CaNiSe2 (Cmcm)

CaNiSe2 was built from SrCuO2 (Cmcm) by replacing Cu by Ni, then replacing Sr by Ca, then replacing O by Se.

Structure relaxed by PBEsol in our DFT code. Also run on that structure: MS1 (VASP). Relaxed separately: r2SCAN (our DFT code) and the hybrid HSE06 (our DFT code).

Computing times, on virtual CPUs of a shared AMD EPYC server
Method | k-points | One run
PBEsol (our DFT code) | 9×8×9 | 2.1 min on 1 CPU
r2SCAN (our DFT code) | 9×8×9 | 78 s on 1 CPU
MS1 (VASP) | 9×8×9 | not given
HSE06 (our DFT code) | 7×7×7 | 58 s on 12 CPUs
HSEsol (our DFT code) | 7×7×7 | 66 s on 8 CPUs
HSE06 (VASP) | 5×5×5 | not given
PBEsol+DMFT (w2dynamics) | 10×8×10 | not given
One run is the wall time to compute the 8-atom cell from scratch, at fixed geometry with those k-points, plus any analysis of its bands, orbitals and charges, which differs between methods. DMFT's k-points and times are for primitive cells, which can have fewer atoms, and one run covers its bands and all the iterations of its loop.

A machine-learned potential finds that this structure, once disturbed, distorts and gains at least 28 meV per atom. The properties listed below are for a state with no moment on Ni. MS1 is a meta-GGA “made simple”, with one fitted parameter. The density of states is a broadened average over interpolated bands, and can be 20% or more from the value at the Fermi level itself.

The crystal is orthorhombic, Cmcm (No. 63), with a = 3.938 Å, b = 19.938 Å, c = 4.448 Å. Its sites are Se 4c (0, 0.6865, 1/4), 4c (0, 0.4547, 1/4); Ni 4c (0, 0.5708, 1/4); Ca 4c (0, 0.1646, 3/4).

Method | Formation energy (eV/atom) | Volume per atom (Å³) | Density of states at E_F (states/eV per atom) | Highest phonon at Γ (cm⁻¹)
PBEsol | −0.966 | 21.83 | 0.51 | 321
r2SCAN | −1.111 | 22.74 | 0.47 | 316
MS1 | n/a | n/a | 0.43 | n/a
HSE06 | −1.163 | 23.24 | n/a | 315

It has no band gap in PBEsol, and the states at the Fermi level are mainly Ni d and Se p. Dynamical mean-field theory (PBEsol+DMFT in w2dynamics; U = 8.9 eV and J = 0.93 eV on Ni d; a static U of 3 eV on Se p) describes the paramagnet at 600 K. Such results depend on U and J, and some true Mott insulators stay metals. The paramagnet is a Fermi liquid. It has a mass enhancement of 1.5 and no large unscreened d moment.

At 0 K, PBEsol finds it unstable, with imaginary vibration at the zone centre (down to 63i cm⁻¹).